Relaxed structures: CrGeO4

In CrGeO4, a fraction x of the Cr atoms was replaced by V. Every composition used one cell of 12 atoms with 2 of these sites, and the atoms and the lattice relaxed.

CrGeO4 (I41md), spin-polarized, relaxed in PBEsol (our DFT code):
{"group": "I4_1md", "cell": {"a": 6.215, "c": 5.82}, "sites": [["Cr", "4a", 0, 0, 0.7512], ["Ge", "4a", 0, 0, 0.2505], ["O", "8b", 0, 0.1951, 0.4976], ["O", "8b", 0, 0.1967, 0.9997]]}

CrGeO4 (I41md), spin-polarized, relaxed in HSE06 (our DFT code):
{"group": "I4_1md", "cell": {"a": 6.187, "c": 5.814}, "sites": [["Cr", "4a", 0, 0, 0.7488], ["Ge", "4a", 0, 0, 0.2502], ["O", "8b", 0, 0.1953, 0.4957], ["O", "8b", 0, 0.1988, 0.003]]}

CrGeO4 (I41md), spin-polarized, relaxed in LDA (CP2K):
{"group": "I4_1md", "cell": {"a": 6.15, "c": 5.762}, "sites": [["Cr", "4a", 0, 0, 0.7514], ["Ge", "4a", 0, 0, 0.2505], ["O", "8b", 0, 0.1952, 0.4967], ["O", "8b", 0, 0.1965, 0.0005]]}

VCrGe2O8 (Imm2), spin-polarized, relaxed in PBEsol (our DFT code):
{"group": "Imm2", "cell": {"a": 6.244, "b": 6.267, "c": 5.818}, "sites": [["Cr", "2b", 0, 0.5, 0.0016], ["Ge", "2a", 0, 0, 0.25], ["Ge", "2b", 0, 0.5, 0.5004], ["O", "4c", 0.1956, 0.5, 0.2515], ["O", "4c", 0.196, 0.5, 0.7461], ["O", "4d", 0, 0.1943, 0.4988], ["O", "4d", 0, 0.1958, 0.9973], ["V", "2a", 0, 0, 0.7533]]}

VCrGe2O8 (Imm2), spin-polarized, relaxed in HSE06 (our DFT code):
{"group": "Imm2", "cell": {"a": 6.174, "b": 6.353, "c": 5.811}, "sites": [["Cr", "2b", 0, 0.5, 0.9952], ["Ge", "2a", 0, 0, 0.2631], ["Ge", "2b", 0, 0.5, 0.4974], ["O", "4c", 0.1981, 0.5, 0.2542], ["O", "4c", 0.201, 0.5, 0.7367], ["O", "4d", 0, 0.1908, 0.99], ["O", "4d", 0, 0.1933, 0.5014], ["V", "2a", 0, 0, 0.7724]]}

VGeO4 (I41md), spin-polarized, relaxed in r2SCAN (our DFT code):
{"group": "I4_1md", "cell": {"a": 6.234, "c": 5.896}, "sites": [["Ge", "4a", 0, 0, 0.2474], ["O", "8b", 0, 0.1943, 0.4932], ["O", "8b", 0, 0.1996, 0.0091], ["V", "4a", 0, 0, 0.7444]]}
